Fe2Hg2Zn9 (I-43m)

The starting structure is that of Rh2Zn11 (I-43m), with Rh replaced by Fe, and the Zn on one of its sites replaced by Hg.

VASP relaxed the atoms and the lattice in PBE, with PBE PAW potentials (Fe_pv, Zn, Hg), a 520 eV cutoff, Gaussian smearing of 0.1 eV and 4×4×4 k-points along the computed cell's own vectors. The spins are collinear and spin–orbit coupling is left out, so no moment has an orbital part. An atom's moment is the part within a sphere round it, so the atoms' moments needn't add up to the cell's. In a test, such moments on V to Ni lay typically 0.2 to 0.4 μB from measured ordered moments. In a test, a search of spin orders like the one below ended with antiparallel spins for three in four known antiferromagnets, and with parallel ones for seven in eight ferromagnets.

Computing times, on virtual CPUs of a shared Intel Xeon server
Method | k-points | Work | Runs | Total CPU time
PBE (VASP) | 4×4×4 | 1 cell of 26 atoms, relaxed | 4 | 3.3 h
A total includes any relaxation, mostly from another method's geometry, and further runs for band edges, spin states, other properties or references, whose cells and meshes can differ.

The PBE formation energy is against the pure elements, each relaxed by the same method, and has no fitted corrections. In a test on known compounds, such values lay typically 0.05 eV per atom from measured enthalpies, and over 0.18 in one case of ten.

The crystal is cubic (I-43m). Its 26-atom cell in JSON:
{"lattice_angstrom": [[-4.6477, 4.6477, 4.6477], [4.6477, -4.6477, 4.6477], [4.6477, 4.6477, -4.6477]], "species": ["Fe", "Fe", "Fe", "Fe", "Zn", "Zn", "Zn", "Zn", "Zn", "Zn", "Zn", "Zn", "Zn", "Zn", "Zn", "Zn", "Zn", "Zn", "Zn", "Zn", "Zn", "Zn", "Hg", "Hg", "Hg", "Hg"], "fractional": [[0.0, 0.3679, 0.0], [0.3679, 0.0, 0.0], [0.0, 0.0, 0.3679], [0.6321, 0.6321, 0.6321], [0.3492, 0.6342, 0.3492], [0.2849, 0.0, 0.6508], [0.6508, 0.0, 0.2849], [0.2849, 0.6508, 0.0], [0.7151, 0.7151, 0.3658], [0.3658, 0.7151, 0.7151], [0.0, 0.6508, 0.2849], [0.0, 0.2849, 0.6508], [0.6508, 0.2849, 0.0], [0.3492, 0.3492, 0.6342], [0.6342, 0.3492, 0.3492], [0.7151, 0.3658, 0.7151], [0.3603, 0.3603, 0.0], [0.0, 0.6397, 0.6397], [0.0, 0.3603, 0.3603], [0.3603, 0.0, 0.3603], [0.6397, 0.0, 0.6397], [0.6397, 0.6397, 0.0], [0.0, 0.7632, 0.0], [0.7632, 0.0, 0.0], [0.0, 0.0, 0.7632], [0.2368, 0.2368, 0.2368]]}

Spin moments in μB, in the same order of atoms:
PBE: 2.18 2.18 2.18 2.18 −0.04 −0.04 −0.04 −0.04 −0.04 −0.04 −0.04 −0.04 −0.04 −0.04 −0.04 −0.04 −0.03 −0.03 −0.03 −0.03 −0.03 −0.03 −0.03 −0.03 −0.03 −0.03

Property | Method and value
Net spin moment of the 26-atom cell | PBE gives 7.76 μB
Formation energy | PBE gives 0.117 eV/atom
Volume | PBE gives 15.45 Å³ per atom

In PBE the state given has parallel spins, and no gap or one of under 0.1 eV. Its spins started with sizes of 3 μB on Fe. The crystal was first relaxed from a start with parallel spins, and two other patterns of signs were then tried at that geometry. The first state is the one given. The nearest other had antiparallel spins that don't cancel, with a net moment of 4.25 μB for this cell, and lay 41 meV per atom of Fe above it. An order that wasn't tried may lie lower. The relaxation kept the symmetry of the atoms and their starting spins. Any distortions of under 0.02 Å were then averaged out.

As the formation energy is positive, the crystal is unstable against its elements in this method.